Relaxed structures: Ru4Al5Ge

In Ru4Al5Ge, every Ru atom was replaced by Ir or Pt. Each began in the structure of Ru4Al5Ge, and the atoms and the lattice relaxed within its symmetry.

Ru4Al5Ge (Cmmm), relaxed in rMS-RPBEl (VASP):
{"group": "Cmmm", "cell": {"a": 4.351, "b": 14.443, "c": 4.354}, "sites": [["Al", "2c", 0, 0.5, 0.5], ["Al", "4i", 0, 0.1946, 0], ["Al", "4j", 0, 0.3067, 0.5], ["Ge", "2a", 0, 0, 0], ["Ru", "4i", 0, 0.3964, 0], ["Ru", "4j", 0, 0.1036, 0.5]]}

Ir4Al5Ge (Cmmm), unstable to distortion according to a learned potential, relaxed in PBEsol (GPAW):
{"group": "Cmmm", "cell": {"a": 4.535, "b": 13.692, "c": 4.536}, "sites": [["Al", "2c", 0, 0.5, 0.5], ["Al", "4i", 0, 0.1968, 0], ["Al", "4j", 0, 0.304, 0.5], ["Ge", "2a", 0, 0, 0], ["Ir", "4i", 0, 0.393, 0], ["Ir", "4j", 0, 0.1071, 0.5]]}

Ir4Al5Ge (Cmmm), unstable to distortion according to a learned potential, relaxed in rMS-RPBEl (VASP):
{"group": "Cmmm", "cell": {"a": 4.539, "b": 13.763, "c": 4.536}, "sites": [["Al", "2c", 0, 0.5, 0.5], ["Al", "4i", 0, 0.1963, 0], ["Al", "4j", 0, 0.3044, 0.5], ["Ge", "2a", 0, 0, 0], ["Ir", "4i", 0, 0.3934, 0], ["Ir", "4j", 0, 0.1067, 0.5]]}

Pt4Al5Ge (Cmmm), unstable to distortion according to a learned potential, relaxed in PBEsol (GPAW):
{"group": "Cmmm", "cell": {"a": 4.702, "b": 13.592, "c": 4.727}, "sites": [["Al", "2c", 0, 0.5, 0.5], ["Al", "4i", 0, 0.1939, 0], ["Al", "4j", 0, 0.3047, 0.5], ["Ge", "2a", 0, 0, 0], ["Pt", "4i", 0, 0.3854, 0], ["Pt", "4j", 0, 0.1139, 0.5]]}

Pt4Al5Ge (Cmmm), unstable to distortion according to a learned potential, relaxed in rMS-RPBEl (VASP):
{"group": "Cmmm", "cell": {"a": 4.711, "b": 13.637, "c": 4.729}, "sites": [["Al", "2c", 0, 0.5, 0.5], ["Al", "4i", 0, 0.1937, 0], ["Al", "4j", 0, 0.3047, 0.5], ["Ge", "2a", 0, 0, 0], ["Pt", "4i", 0, 0.3859, 0], ["Pt", "4j", 0, 0.1134, 0.5]]}

Pt4Al5Ge (Cmmm), held on the lattice of Ru4Al5Ge, relaxed in r2SCAN (VASP):
{"group": "Cmmm", "cell": {"a": 4.341, "b": 14.319, "c": 4.349}, "sites": [["Al", "2c", 0, 0.5, 0.5], ["Al", "4i", 0, 0.197, 0], ["Al", "4j", 0, 0.3028, 0.5], ["Ge", "2a", 0, 0, 0], ["Pt", "4i", 0, 0.3841, 0], ["Pt", "4j", 0, 0.1132, 0.5]]}

Pt4Al5Ge (Cmmm), held on the lattice of Ru4Al5Ge, relaxed in PBEsol (GPAW):
{"group": "Cmmm", "cell": {"a": 4.34, "b": 14.317, "c": 4.349}, "sites": [["Al", "2c", 0, 0.5, 0.5], ["Al", "4i", 0, 0.1968, 0], ["Al", "4j", 0, 0.303, 0.5], ["Ge", "2a", 0, 0, 0], ["Pt", "4i", 0, 0.3854, 0], ["Pt", "4j", 0, 0.1122, 0.5]]}

Pt4Al5Ge (Cmmm), held on the lattice of Ru4Al5Ge, relaxed in rMS-RPBEl (VASP):
{"group": "Cmmm", "cell": {"a": 4.351, "b": 14.443, "c": 4.354}, "sites": [["Al", "2c", 0, 0.5, 0.5], ["Al", "4i", 0, 0.1963, 0], ["Al", "4j", 0, 0.3035, 0.5], ["Ge", "2a", 0, 0, 0], ["Pt", "4i", 0, 0.3854, 0], ["Pt", "4j", 0, 0.1121, 0.5]]}
